Crystal record: Ta2VB4 (Immm)

The starting structure is a calculated one from the Open Quantum Materials Database.

How was it computed?
The geometry is from r2SCAN (our DFT code, 500 eV cutoff) under symmetry constraints. Values from the hybrid HSE06 (our DFT code) follow a separate relaxation.

Computing times, on virtual CPUs of a shared AMD EPYC server
Method | k-points | One run
r2SCAN (our DFT code) | 12×12×12 | 79 s on 1 CPU
mBEEF (VASP) | 12×12×12 | not given
r2SCAN+SOC (our DFT code) | 12×12×12 | 80 s on 2 CPUs
HSE06 (our DFT code) | 10×10×10 | 51 s on 6 CPUs
HISS (our DFT code) | 10×10×10 | 48 s on 6 CPUs
RPA@r2SCAN (VASP) | n/a | not given
PBEsol+DMFT (w2dynamics) | 12×12×12 | not given
One run is the wall time to compute the 7-atom cell from scratch, at fixed geometry with those k-points, plus any analysis of its bands, orbitals and charges, which differs between methods. The RPA's time for a cell covers about twenty starts of its program, on the primitive cell and several k-meshes, which count as one run. DMFT's k-points and times are for primitive cells, which can have fewer atoms, and one run covers its bands and all the iterations of its loop.

The resistivity is only the part that phonons cause in a perfect, ordered crystal, by the Boltzmann equation with harmonic phonons and no thermal expansion. In tests, half of 74 compounds measured 1.1 to 2 times r2SCAN's value, or 1.2 to 2.1 times PBEsol's, in part from their defects. A quarter measured more, carbides often several times as much, and a few about a third less than was computed. Spin-orbit coupling is left out, and can matter with Ta: in tests with Ta, W, Re, Ir and Pt, leaving it out put the resistivity 4 to 36% low. The mean over directions is the inverse of the mean conductivity, and is near a polycrystal's value. HSE06 tends to make a metal's bands too wide and its moments too large, so a GGA is often nearer to measurement.

Where are the atoms?
data_Ta2VB4
_symmetry_space_group_name_H-M 'Immm'
_symmetry_Int_Tables_number 71
_cell_length_a 3.081
_cell_length_b 3.225
_cell_length_c 13.826
_cell_angle_alpha 90
_cell_angle_beta 90
_cell_angle_gamma 90
loop_
_atom_site_label
_atom_site_fract_x
_atom_site_fract_y
_atom_site_fract_z
B1 0 0 0.3708
B2 0 0.5 0.0616
V1 0.5 0 0
Ta1 0 0 0.1836

What does the calculation predict?
Method | Formation energy (eV/atom) | Volume per atom (Å³) | Resistivity from phonons at 300 K (mean over directions), in μΩ cm
r2SCAN | −0.793 | 9.81 | 13.40
HSE06 | −0.839 | 9.73 | n/a

It has no band gap in r2SCAN, and the states at the Fermi level are mainly V d and Ta d. It has none in HSE06 or HISS either. Dynamical mean-field theory (PBEsol+DMFT in w2dynamics; U = 4.9 eV and J = 0.64 eV on V d) describes the paramagnet at 600 K. Such results depend on U and J. The paramagnet is a Fermi liquid. It has a mass enhancement of 1.1 and no large unscreened d moment.

What is known of its stability?
At 0 K, r2SCAN finds no imaginary vibration in a supercell of 448 atoms. The RPA's numerical error is about 5 meV per atom in a crystal with a clear gap and 15 in one without, or at times three times that, so it doesn't resolve smaller differences. In RPA@r2SCAN (VASP), at the r2SCAN geometry, this crystal's formation energy from the elements is −0.767 eV/atom.